Relaxed structures: ZrTa8Nb2

Films of ZrTa8Nb2 with (001) faces were cut to different thicknesses. Each has the bulk's composition, and bare surfaces. Indices refer to the conventional cell of the ordered crystal (C2/m). The in-plane lattice was held at the bulk's, and all atoms relaxed.

ZrTa8Nb2 (C2/m), relaxed in PBEsol:
{"group": "C2/m", "cell": {"a": 16.875, "b": 3.287, "c": 7.405, "beta": 105.51}, "sites": [["Nb", "4i", 0.2269, 0.5, 0.6354], ["Ta", "4i", 0.0462, 0.5, 0.7171], ["Ta", "4i", 0.0917, 0, 0.4546], ["Ta", "4i", 0.1421, 0.5, 0.1852], ["Ta", "4i", 0.1825, 0, 0.9063], ["Zr", "2a", 0, 0, 0]]}

The (001) surface of ZrTa8Nb2 (C2/m), 7.1 Å film, relaxed in r2SCAN:
11
Lattice="3.3148 0 0 -1.6574 8.5229 0 0 0 19.4868" pbc="T T F"
Ta 1.657 5.845 6.704
Nb 1.657 2.491 7.297
Ta 0 7.837 7.649
Ta 0 4.49 8.378
Ta 0 1.26 9.105
Zr 1.657 6.524 9.743
Ta 1.657 3.266 10.382
Ta 1.657 0.036 11.109
Ta 0 5.212 11.837
Nb 0 2.035 12.19
Ta 1.657 7.204 12.783

The (001) surface of ZrTa8Nb2 (C2/m), 7.1 Å film, relaxed in PBEsol:
11
Lattice="3.2858 0 0 -1.6429 8.4395 0 0 0 19.4868" pbc="T T F"
Ta 1.643 5.765 6.707
Nb 1.643 2.486 7.314
Ta 0 7.741 7.659
Ta 0 4.446 8.403
Ta 0 1.248 9.104
Zr 1.643 6.461 9.743
Ta 1.643 3.234 10.383
Ta 1.643 0.036 11.083
Ta 0 5.18 11.828
Nb 0 1.996 12.173
Ta 1.643 7.156 12.78

The (001) surface of ZrTa8Nb2 (C2/m), 14.3 Å film, relaxed in r2SCAN:
22
Lattice="3.3148 0 0 -1.6574 8.5229 0 0 0 26.6213" pbc="T T F"
Ta 1.657 5.797 6.68
Nb 1.657 2.478 7.293
Ta 0 7.804 7.655
Ta 0 4.47 8.363
Ta 0 1.245 9.026
Zr 1.657 6.494 9.696
Ta 1.657 3.215 10.342
Ta 1.657 0.042 11.042
Ta 0 5.151 11.788
Nb 0 1.929 12.35
Ta 1.657 7.187 12.967
Ta 1.657 3.863 13.654
Nb 1.657 0.599 14.272
Ta 0 5.9 14.833
Ta 0 2.485 15.579
Ta 1.657 7.836 16.279
Zr 1.657 4.556 16.926
Ta 1.657 1.282 17.595
Ta 0 6.581 18.258
Ta 0 3.247 18.966
Nb 0 0.049 19.328
Ta 1.657 5.254 19.941

The (001) surface of ZrTa8Nb2 (C2/m), 14.3 Å film, relaxed in PBEsol:
22
Lattice="3.2858 0 0 -1.6429 8.4395 0 0 0 26.6213" pbc="T T F"
Ta 1.643 5.711 6.713
Nb 1.643 2.446 7.338
Ta 0 7.704 7.689
Ta 0 4.417 8.413
Ta 0 1.215 9.06
Zr 1.643 6.422 9.715
Ta 1.643 3.169 10.369
Ta 1.643 0.02 11.064
Ta 0 5.11 11.779
Nb 0 1.899 12.359
Ta 1.643 7.109 12.985
Ta 1.643 3.834 13.636
Nb 1.643 0.604 14.262
Ta 0 5.832 14.842
Ta 0 2.483 15.558
Ta 1.643 7.774 16.252
Zr 1.643 4.521 16.906
Ta 1.643 1.288 17.562
Ta 0 6.525 18.209
Ta 0 3.238 18.932
Nb 0 0.057 19.284
Ta 1.643 5.232 19.908

The (001) surface of ZrTa8Nb2 (C2/m), 21.4 Å film, relaxed in r2SCAN:
33
Lattice="3.3148 0 0 -1.6574 8.5229 0 0 0 33.7559" pbc="T T F"
Ta 1.657 5.783 6.652
Nb 1.657 2.468 7.263
Ta 0 7.788 7.634
Ta 0 4.46 8.337
Ta 0 1.235 9.001
Zr 1.657 6.48 9.675
Ta 1.657 3.202 10.319
Ta 1.657 0.029 11.014
Ta 0 5.13 11.755
Nb 0 1.908 12.317
Ta 1.657 7.163 12.938
Ta 1.657 3.845 13.611
Nb 1.657 0.579 14.246
Ta 0 5.875 14.826
Ta 0 2.452 15.542
Ta 1.657 7.825 16.2
Zr 1.657 4.526 16.878
Ta 1.657 1.227 17.556
Ta 0 6.601 18.214
Ta 0 3.177 18.93
Nb 1.657 8.473 19.51
Ta 1.657 5.207 20.145
Ta 1.657 1.889 20.818
Nb 0 7.145 21.439
Ta 0 3.922 22.001
Ta 0 0.5 22.742
Ta 1.657 5.85 23.437
Zr 1.657 2.572 24.081
Ta 0 7.817 24.755
Ta 0 4.592 25.419
Ta 0 1.264 26.122
Nb 1.657 6.585 26.493
Ta 1.657 3.269 27.104

The (001) surface of ZrTa8Nb2 (C2/m), 21.4 Å film, relaxed in PBEsol:
33
Lattice="3.2858 0 0 -1.6429 8.4395 0 0 0 33.7559" pbc="T T F"
Ta 1.643 5.7 6.712
Nb 1.643 2.437 7.333
Ta 0 7.693 7.692
Ta 0 4.409 8.412
Ta 0 1.205 9.061
Zr 1.643 6.41 9.72
Ta 1.643 3.16 10.371
Ta 1.643 0.007 11.061
Ta 0 5.087 11.776
Nb 0 1.879 12.352
Ta 1.643 7.084 12.978
Ta 1.643 3.808 13.626
Nb 1.643 0.581 14.266
Ta 0 5.807 14.856
Ta 0 2.443 15.557
Ta 1.643 7.752 16.206
Zr 1.643 4.482 16.878
Ta 1.643 1.212 17.55
Ta 0 6.521 18.199
Ta 0 3.156 18.899
Nb 1.643 8.383 19.49
Ta 1.643 5.155 20.129
Ta 1.643 1.88 20.778
Nb 0 7.085 21.404
Ta 0 3.876 21.979
Ta 0 0.517 22.694
Ta 1.643 5.804 23.384
Zr 1.643 2.554 24.036
Ta 0 7.759 24.695
Ta 0 4.554 25.343
Ta 0 1.271 26.064
Nb 1.643 6.527 26.422
Ta 1.643 3.264 27.044
